Relaxed structures: Tl3AsSe3

One point defect at a time was put into Tl3AsSe3: As vacancy; As-on-Se antisite. The perfect cell has 28 atoms. Its lattice was held, and the atoms relaxed.

A neutral As vacancy in Tl3AsSe3 (R3m), 28-atom cell, relaxed in r2SCAN (VASP):
27
Lattice="-5.0295 8.7113 0 10.059 0 0 0 5.8075 -9.6195" pbc="T T T"
As 5.14 8.785 -9.42
Se 5.113 6.6 -8.433
Se 3.246 9.824 -8.378
Se 7.011 9.86 -8.311
Tl 5.028 12.281 -7.56
Tl 8.119 6.944 -7.5
Tl 2.126 6.99 -7.422
As 0.085 11.681 -6.962
Se 7.013 4.051 -5.975
Se 0.118 9.494 -5.955
Se 3.26 4.077 -5.9
Tl -2.924 9.93 -5.108
Tl 5.161 6.538 -5.05
Tl 3.187 9.892 -5.04
As 0.007 5.828 -4.494
Se 0.037 3.65 -3.454
Se 1.935 6.927 -3.541
Se -1.839 6.919 -3.396
Tl 7.043 4.045 -2.785
Tl 0.115 9.361 -2.772
Tl 3.103 4.119 -2.731
Se 5.222 8.806 -1.931
Se 5.047 6.522 -1.261
Se 8.239 1.098 -1.151
Tl 1.99 6.956 -0.314
Tl -0.092 3.546 -0.194
Tl -2.085 6.889 -0.165

A neutral As vacancy in Tl3AsSe3 (R3m), 28-atom cell, relaxed in PBE (VASP):
27
Lattice="-5.1051 8.8423 0 10.2103 0 0 0 5.8949 -9.743" pbc="T T T"
As 5.202 8.903 -9.551
Se 5.202 6.712 -8.509
Se 3.315 9.97 -8.462
Se 7.142 10.024 -8.516
Tl 5.093 12.429 -7.681
Tl 8.207 7.059 -7.622
Tl 2.21 7.125 -7.38
As 0.104 11.863 -7.056
Se 7.143 4.122 -6.071
Se 3.331 4.141 -5.982
Se 0.134 9.65 -6.031
Tl -2.928 10.105 -5.292
Tl 5.289 6.606 -5.093
Tl 3.236 10.096 -5.089
As -0.036 5.888 -4.508
Se 1.95 7.024 -3.634
Se 0.024 3.702 -3.421
Se -1.877 7.013 -3.367
Tl 7.15 4.111 -2.825
Tl 3.145 4.218 -2.802
Tl 0.136 9.477 -2.842
Se 5.25 8.912 -1.983
Se 5.096 6.618 -1.262
Se 8.337 1.094 -1.163
Tl 2.024 7.07 -0.347
Tl -0.087 3.52 -0.166
Tl -2.177 7.043 -0.152

A neutral As-on-Se antisite in Tl3AsSe3 (R3m), 28-atom cell, spin-polarized, relaxed in r2SCAN (VASP):
28
Lattice="-5.0295 8.7113 0 10.059 0 0 0 5.8075 -9.6195" pbc="T T T"
As 5.034 8.714 -9.364
Se 5.035 6.541 -8.33
Se 3.153 9.801 -8.33
Se 6.893 9.787 -8.291
Tl 8.086 6.941 -7.513
Tl 2.005 6.965 -7.543
Tl 5.025 12.243 -7.513
As -0.008 11.61 -6.998
Se 3.123 3.986 -6.002
Se -0.016 9.423 -6.002
Se 6.863 3.962 -5.882
Tl 5.02 6.417 -5.161
Tl 3.038 9.85 -5.161
Tl -3.045 9.857 -5.122
As 0.004 5.81 -4.542
Se -0.027 3.603 -3.562
Se -1.922 6.886 -3.562
As 1.876 6.891 -3.491
Tl 3.065 4.066 -2.849
Tl 0.025 9.333 -2.849
Tl 7.001 4.042 -2.706
As 5.046 8.721 -2.12
Se 1.879 1.085 -1.058
Se 8.194 1.086 -1.082
Se 5.038 6.553 -1.082
Tl 0.023 3.54 -0.374
Tl -1.953 6.961 -0.374
Tl 2.02 6.974 -0.433

A neutral As-on-Se antisite in Tl3AsSe3 (R3m), 28-atom cell, spin-polarized, relaxed in PBE (VASP):
28
Lattice="-5.1051 8.8423 0 10.2103 0 0 0 5.8949 -9.743" pbc="T T T"
As 5.097 8.838 -9.457
Se 5.093 6.635 -8.415
Se 3.187 9.935 -8.415
Se 6.982 9.926 -8.377
Tl 2.042 7.074 -7.639
Tl 8.165 7.054 -7.622
Tl 5.086 12.386 -7.622
As -0.006 11.786 -7.071
Se 3.164 4.034 -6.072
Se -0.03 9.566 -6.072
Se 6.959 4.018 -5.928
Tl 5.068 6.475 -5.224
Tl -3.077 10.013 -5.186
Tl 3.036 9.994 -5.224
As 0.027 5.91 -4.62
Se 0.003 3.686 -3.598
Se -1.911 7.002 -3.598
As 1.95 7.021 -3.58
Tl 3.084 4.145 -2.905
Tl 0.027 9.44 -2.905
Tl 7.159 4.133 -2.746
As 5.124 8.853 -2.138
Se 1.911 1.103 -1.073
Se 8.323 1.106 -1.097
Se 5.119 6.654 -1.097
Tl 2.071 7.091 -0.482
Tl 0.033 3.563 -0.383
Tl -2.003 7.09 -0.383
